Relaxed structures: Al5As3Sb2

In Al5As3Sb2, every Sb atom was replaced by P or Bi. Each began in the structure of Al5As3Sb2, and the atoms and the lattice relaxed within its symmetry.

Al5As3Sb2 (R3m), relaxed in PBE0:
{"group": "R3m", "cell": {"a": 4.152, "c": 50.991}, "sites": [["Al", "3a", 0, 0, 0.1967], ["Al", "3a", 0, 0, 0.4035], ["Al", "3a", 0, 0, 0.6018], ["Al", "3a", 0, 0, 0.8], ["Al", "3a", 0, 0, 0.9983], ["As", "3a", 0, 0, 0.4518], ["As", "3a", 0, 0, 0.6501], ["As", "3a", 0, 0, 0.8484], ["Sb", "3a", 0, 0, 0.0505], ["Sb", "3a", 0, 0, 0.2488]]}

Al5As3P2 (R3m), relaxed in PBE0:
{"group": "R3m", "cell": {"a": 3.956, "c": 48.48}, "sites": [["Al", "3a", 0, 0, 0.2], ["Al", "3a", 0, 0, 0.4008], ["Al", "3a", 0, 0, 0.6015], ["Al", "3a", 0, 0, 0.7985], ["Al", "3a", 0, 0, 0.9992], ["As", "3a", 0, 0, 0.1493], ["As", "3a", 0, 0, 0.3501], ["As", "3a", 0, 0, 0.5508], ["P", "3a", 0, 0, 0.7495], ["P", "3a", 0, 0, 0.9503]]}

Al5As3P2 (R3m), relaxed in HSE06:
{"group": "R3m", "cell": {"a": 3.959, "c": 48.496}, "sites": [["Al", "3a", 0, 0, 0.0008], ["Al", "3a", 0, 0, 0.2015], ["Al", "3a", 0, 0, 0.3985], ["Al", "3a", 0, 0, 0.5992], ["Al", "3a", 0, 0, 0.8], ["As", "3a", 0, 0, 0.4492], ["As", "3a", 0, 0, 0.6499], ["As", "3a", 0, 0, 0.8507], ["P", "3a", 0, 0, 0.0497], ["P", "3a", 0, 0, 0.2505]]}

Al5As3Bi2 (R3m), relaxed in PBEsol:
{"group": "R3m", "cell": {"a": 4.195, "c": 51.636}, "sites": [["Al", "3a", 0, 0, 0.1954], ["Al", "3a", 0, 0, 0.4049], ["Al", "3a", 0, 0, 0.6026], ["Al", "3a", 0, 0, 0.8001], ["Al", "3a", 0, 0, 0.9977], ["As", "3a", 0, 0, 0.4526], ["As", "3a", 0, 0, 0.6503], ["As", "3a", 0, 0, 0.8479], ["Bi", "3a", 0, 0, 0.0505], ["Bi", "3a", 0, 0, 0.2482]]}

Al5As3Bi2 (R3m), relaxed in PBE0:
{"group": "R3m", "cell": {"a": 4.196, "c": 51.648}, "sites": [["Al", "3a", 0, 0, 0.0022], ["Al", "3a", 0, 0, 0.1999], ["Al", "3a", 0, 0, 0.3976], ["Al", "3a", 0, 0, 0.5953], ["Al", "3a", 0, 0, 0.8044], ["As", "3a", 0, 0, 0.1521], ["As", "3a", 0, 0, 0.3498], ["As", "3a", 0, 0, 0.5476], ["Bi", "3a", 0, 0, 0.7516], ["Bi", "3a", 0, 0, 0.9494]]}

Al5As3Bi2 (R3m), relaxed in HSE06:
{"group": "R3m", "cell": {"a": 4.199, "c": 51.667}, "sites": [["Al", "3a", 0, 0, 0.0022], ["Al", "3a", 0, 0, 0.1999], ["Al", "3a", 0, 0, 0.3976], ["Al", "3a", 0, 0, 0.5953], ["Al", "3a", 0, 0, 0.8044], ["As", "3a", 0, 0, 0.1521], ["As", "3a", 0, 0, 0.3498], ["As", "3a", 0, 0, 0.5476], ["Bi", "3a", 0, 0, 0.7516], ["Bi", "3a", 0, 0, 0.9494]]}

Al5As3Bi2 (R3m), held on the lattice of Al5As3Sb2, relaxed in r2SCAN:
{"group": "R3m", "cell": {"a": 4.155, "c": 51.01}, "sites": [["Al", "3a", 0, 0, 0.1954], ["Al", "3a", 0, 0, 0.4048], ["Al", "3a", 0, 0, 0.6025], ["Al", "3a", 0, 0, 0.8], ["Al", "3a", 0, 0, 0.9977], ["As", "3a", 0, 0, 0.4526], ["As", "3a", 0, 0, 0.6503], ["As", "3a", 0, 0, 0.8479], ["Bi", "3a", 0, 0, 0.0505], ["Bi", "3a", 0, 0, 0.2482]]}

Al5As3Bi2 (R3m), held on the lattice of Al5As3Sb2, relaxed in PBEsol:
{"group": "R3m", "cell": {"a": 4.148, "c": 50.906}, "sites": [["Al", "3a", 0, 0, 0.1953], ["Al", "3a", 0, 0, 0.4049], ["Al", "3a", 0, 0, 0.6026], ["Al", "3a", 0, 0, 0.8], ["Al", "3a", 0, 0, 0.9976], ["As", "3a", 0, 0, 0.4527], ["As", "3a", 0, 0, 0.6504], ["As", "3a", 0, 0, 0.848], ["Bi", "3a", 0, 0, 0.0504], ["Bi", "3a", 0, 0, 0.2481]]}

Al5As3Bi2 (R3m), held on the lattice of Al5As3Sb2, relaxed in PBE0:
{"group": "R3m", "cell": {"a": 4.152, "c": 50.991}, "sites": [["Al", "3a", 0, 0, 0.0023], ["Al", "3a", 0, 0, 0.2], ["Al", "3a", 0, 0, 0.3975], ["Al", "3a", 0, 0, 0.5953], ["Al", "3a", 0, 0, 0.8045], ["As", "3a", 0, 0, 0.152], ["As", "3a", 0, 0, 0.3497], ["As", "3a", 0, 0, 0.5475], ["Bi", "3a", 0, 0, 0.7518], ["Bi", "3a", 0, 0, 0.9495]]}

Al5As3Bi2 (R3m), held on the lattice of Al5As3Sb2, relaxed in HSE06:
{"group": "R3m", "cell": {"a": 4.155, "c": 51.007}, "sites": [["Al", "3a", 0, 0, 0.1955], ["Al", "3a", 0, 0, 0.4047], ["Al", "3a", 0, 0, 0.6025], ["Al", "3a", 0, 0, 0.8], ["Al", "3a", 0, 0, 0.9977], ["As", "3a", 0, 0, 0.4525], ["As", "3a", 0, 0, 0.6503], ["As", "3a", 0, 0, 0.848], ["Bi", "3a", 0, 0, 0.0505], ["Bi", "3a", 0, 0, 0.2482]]}
